Relaxed structures: NaCu4Sb2

Films of NaCu4Sb2 with (11-20) faces were cut to different thicknesses. Each has the bulk's composition, and bare surfaces. Indices refer to the conventional cell of the ordered crystal (R-3m). The in-plane lattice was held at the bulk's, and all atoms relaxed.

NaCu4Sb2 (R-3m), relaxed in PBE:
{"group": "R-3m", "cell": {"a": 4.289, "c": 25.683}, "sites": [["Cu", "6c", 0, 0, 0.1431], ["Cu", "6c", 0, 0, 0.4502], ["Na", "3a", 0, 0, 0], ["Sb", "6c", 0, 0, 0.2482]]}

The (11-20) surface of NaCu4Sb2 (R-3m), 4.3 Å film, relaxed in PBE:
14
Lattice="8.912 0 0 -2.064 7.136 0 0 0 15.1444" pbc="T T F"
Cu 5.639 0.368 6.487
Sb 1.834 1.816 6.491
Sb 5.014 5.32 6.491
Cu 1.209 6.768 6.487
Cu 4.325 2.573 6.633
Cu 2.523 4.563 6.633
Na -1.032 3.568 6.676
Na 0 0 8.468
Cu 3.555 0.995 8.512
Cu 3.293 6.141 8.512
Sb 6.046 1.752 8.653
Cu 2.241 3.2 8.657
Cu 4.607 3.936 8.657
Sb 0.802 5.384 8.653

The (11-20) surface of NaCu4Sb2 (R-3m), 6.4 Å film, relaxed in PBE:
21
Lattice="8.912 0 0 -2.064 7.136 0 0 0 17.2888" pbc="T T F"
Na -1.032 3.568 6.081
Sb 2.383 1.624 6.241
Sb 4.465 5.512 6.241
Cu 5.467 0.667 6.919
Cu 1.381 6.469 6.919
Cu 4.53 2.974 6.999
Cu 2.318 4.162 6.999
Na 0 0 8.644
Cu 3.608 1.189 8.644
Sb 6.603 2.231 8.644
Cu 1.512 2.513 8.644
Cu 5.336 4.623 8.644
Sb 0.245 4.905 8.644
Cu 3.24 5.947 8.644
Cu 4.53 2.974 10.29
Cu 2.318 4.162 10.29
Cu 5.467 0.667 10.37
Cu 1.381 6.469 10.37
Sb 2.383 1.624 11.048
Sb 4.465 5.512 11.048
Na -1.032 3.568 11.208

The (11-20) surface of NaCu4Sb2 (R-3m), 8.6 Å film, relaxed in PBE:
28
Lattice="8.912 0 0 -2.064 7.136 0 0 0 19.4333" pbc="T T F"
Sb 1.816 1.948 6.218
Sb 5.032 5.188 6.218
Na -1.032 3.568 6.29
Cu 5.683 0.148 6.683
Cu 1.165 6.988 6.683
Cu 4.233 2.439 6.829
Cu 2.615 4.697 6.829
Na 0 0 8.257
Sb 6.153 1.919 8.546
Sb 0.695 5.217 8.546
Cu 2.172 2.948 8.619
Cu 4.676 4.188 8.619
Cu 3.571 0.914 8.879
Cu 3.277 6.222 8.879
Cu 4.309 2.654 10.554
Cu 2.539 4.482 10.554
Cu 5.708 0.62 10.815
Cu 1.14 6.516 10.815
Sb 1.727 1.649 10.887
Sb 5.121 5.487 10.887
Na -1.032 3.568 11.176
Cu 3.647 1.129 12.605
Cu 3.201 6.007 12.605
Cu 2.197 3.42 12.75
Cu 4.651 3.716 12.75
Na 0 0 13.143
Sb 6.064 1.62 13.215
Sb 0.784 5.516 13.215

The (11-20) surface of NaCu4Sb2 (R-3m), 10.7 Å film, relaxed in PBE:
35
Lattice="8.912 0 0 -2.064 7.136 0 0 0 21.5777" pbc="T T F"
Sb 1.851 2.069 6.136
Sb 4.997 5.067 6.136
Na -1.032 3.568 6.186
Cu 3.219 0.003 6.843
Cu 4.271 2.423 6.831
Cu 2.577 4.713 6.831
Cu 3.629 7.133 6.843
Na 0 0 8.07
Sb 6.231 1.913 8.535
Sb 0.617 5.223 8.535
Cu 2.154 2.998 8.596
Cu 4.694 4.138 8.596
Cu 3.741 1.094 9.031
Cu 3.107 6.042 9.031
Cu 5.689 0.624 10.789
Sb 1.766 1.61 10.789
Cu 4.474 2.841 10.789
Na -1.032 3.568 10.789
Cu 2.374 4.295 10.789
Sb 5.082 5.526 10.789
Cu 1.159 6.512 10.789
Cu 3.741 1.094 12.546
Cu 3.107 6.042 12.546
Sb 6.231 1.913 13.043
Cu 2.154 2.998 12.982
Cu 4.694 4.138 12.982
Sb 0.617 5.223 13.043
Na 0 0 13.508
Cu 3.219 0.003 14.735
Cu 4.271 2.423 14.747
Cu 2.577 4.713 14.747
Cu 3.629 7.133 14.735
Sb 1.851 2.069 15.441
Na -1.032 3.568 15.391
Sb 4.997 5.067 15.441
